Computed properties of Ba5PbSr2Ta4O18 (P-6)

This crystal was built from Ba3SrTa2O9 (P63/m) by replacing 16.7% of the Ba by Pb in an ordered pattern.

We optimised the atoms and lattice with plane-wave HSE06 in our DFT code, keeping the symmetry. For comparison we relaxed it with r2SCAN (our DFT code) and the machine-learned potential SevenNet-0.

Computing times, on virtual CPUs of a shared AMD EPYC server
Method | k-points | One run
HSE06 (our DFT code) | 3×3×1 | 2.8 min on 2 CPUs
r2SCAN (our DFT code) | 4×4×1 | 92 s on 1 CPU
r2SCAN+rVV10 (our DFT code) | 4×4×1 | 50 s on 2 CPUs
TASK (VASP) | 4×4×1 | not given
SevenNet-0 | n/a | under 1 s on 1 CPU
One run is the wall time to compute the 30-atom cell from scratch, at fixed geometry with those k-points, plus any analysis of its bands, orbitals and charges, which differs between methods. Semilocal runs correct the energies, forces and stresses of HSE06 (our DFT code) for a coarse k-mesh, and a single run's time leaves them out.

A machine-learned potential finds that this structure, once disturbed, distorts and gains at least 5 meV per atom. Spin-orbit coupling is left out of the properties listed below, though the crystal holds Pb. The HSE06 k-mesh is coarse, which can put its gap about 0.05 eV off.

data_Ba5PbSr2Ta4O18
_symmetry_space_group_name_H-M 'P-6'
_symmetry_Int_Tables_number 174
_cell_length_a 6.067
_cell_length_b 6.067
_cell_length_c 15.482
_cell_angle_alpha 90
_cell_angle_beta 90
_cell_angle_gamma 120
loop_
_atom_site_label
_atom_site_fract_x
_atom_site_fract_y
_atom_site_fract_z
O1 0.4512 0.0521 0
O2 0.0465 0.5727 0.5
O3 0.1123 0.3554 0.3488
O4 0.3585 0.2526 0.1513
Sr1 0 0 0.249
Pb1 0 0 0
Ba1 0 0 0.5
Ba2 0.3333 0.6667 0.1278
Ba3 0.6667 0.3333 0.3711
Ta1 0.3333 0.6667 0.4044
Ta2 0.6667 0.3333 0.0958

Sr has 6 O at 2.46 Å; Ta has 6 O at 1.89 to 2.14 Å; Pb has 3 O at 2.59 Å.

Property | HSE06 | r2SCAN | SevenNet-0
Band gap (eV) | 4.81 | 3.94 | n/a
Formation energy (eV/atom) | −2.939 | −3.119 | −2.906
Volume per atom (Å³) | 16.45 | 16.43 | 16.94
Harmonic-mean electron mass (m_e) | n/a | 2.344 | n/a
Harmonic-mean hole mass (m_e) | n/a | 5.68 | n/a

At 0 K, HSE06 finds a vibration that is very soft or unstable.